Relaxed structures: FeSi

One point defect at a time was put into FeSi: Fe vacancy; O interstitial. The perfect cell has 32 atoms. Its lattice was held, and the atoms relaxed.

A neutral Fe vacancy in FeSi (P213), 32-atom cell, spin-polarized, relaxed in PBEsol (GPAW):
{"group": "R3", "cell": {"a": 12.505, "c": 7.658}, "sites": [["Fe", "9b", 0.0456, 0.7053, 0.454], ["Fe", "9b", 0.0467, 0.2019, 0.4473], ["Fe", "9b", 0.1258, 0.0078, 0.1226], ["Fe", "9b", 0.1589, 0.4547, 0.4583], ["Fe", "9b", 0.1663, 0.3338, 0.9702], ["Si", "3a", 0, 0, 0.3666], ["Si", "9b", 0.0031, 0.5006, 0.3406], ["Si", "9b", 0.0194, 0.3852, 0.8859], ["Si", "9b", 0.0225, 0.8862, 0.8835], ["Si", "9b", 0.0304, 0.8094, 0.2169], ["Si", "9b", 0.1877, 0.1381, 0.5528]]}
